Relaxed structures: SiC

A uniaxial stress strained SiC along [11-20]. Positive strain is tensile. The atoms and the rest of the lattice relaxed, so that the only stress is the imposed one.

SiC (P63mc), -0.75% uniaxial strain along [11-20], relaxed in PBEsol (VASP):
{"group": "Cmc2_1", "cell": {"a": 3.054, "b": 5.339, "c": 5.054}, "sites": [["C", "4a", 0, 0.3341, 0.6248], ["Si", "4a", 0, 0.3334, 0.0002]]}

SiC (P63mc), -0.75% uniaxial strain along [11-20], relaxed in rev-vdW-DF2 (CP2K):
{"group": "Cmc2_1", "cell": {"a": 3.065, "b": 5.356, "c": 5.076}, "sites": [["C", "4a", 0, 0.334, 0.6249], ["Si", "4a", 0, 0.3334, 0.0001]]}

SiC (P63mc), -1.5% uniaxial strain along [11-20], relaxed in PBEsol (VASP):
{"group": "Cmc2_1", "cell": {"a": 3.031, "b": 5.347, "c": 5.057}, "sites": [["C", "4a", 0, 0.3349, 0.625], ["Si", "4a", 0, 0.3335, 0]]}

SiC (P63mc), -1.5% uniaxial strain along [11-20], relaxed in rev-vdW-DF2 (CP2K):
{"group": "Cmc2_1", "cell": {"a": 3.042, "b": 5.364, "c": 5.078}, "sites": [["C", "4a", 0, 0.3348, 0.6251], ["Si", "4a", 0, 0.3335, 0.9999]]}

SiC (P63mc), -2.25% uniaxial strain along [11-20], relaxed in PBEsol (VASP):
{"group": "Cmc2_1", "cell": {"a": 3.008, "b": 5.355, "c": 5.06}, "sites": [["C", "4a", 0, 0.3357, 0.6252], ["Si", "4a", 0, 0.3336, 0.9998]]}

SiC (P63mc), -2.25% uniaxial strain along [11-20], relaxed in rev-vdW-DF2 (CP2K):
{"group": "Cmc2_1", "cell": {"a": 3.019, "b": 5.371, "c": 5.081}, "sites": [["C", "4a", 0, 0.3355, 0.6253], ["Si", "4a", 0, 0.3336, 0.9997]]}

SiC (P63mc), -2.25% uniaxial strain along [11-20], other dimensions held, relaxed in PBEsol (VASP):
{"group": "Cmc2_1", "cell": {"a": 3.008, "b": 5.33, "c": 5.051}, "sites": [["C", "4a", 0, 0.3353, 0.6253], ["Si", "4a", 0, 0.3336, 0.9997]]}

SiC (P63mc), -2.25% uniaxial strain along [11-20], other dimensions held, relaxed in rev-vdW-DF2 (CP2K):
{"group": "Cmc2_1", "cell": {"a": 3.019, "b": 5.349, "c": 5.073}, "sites": [["C", "4a", 0, 0.3351, 0.6253], ["Si", "4a", 0, 0.3336, 0.9997]]}
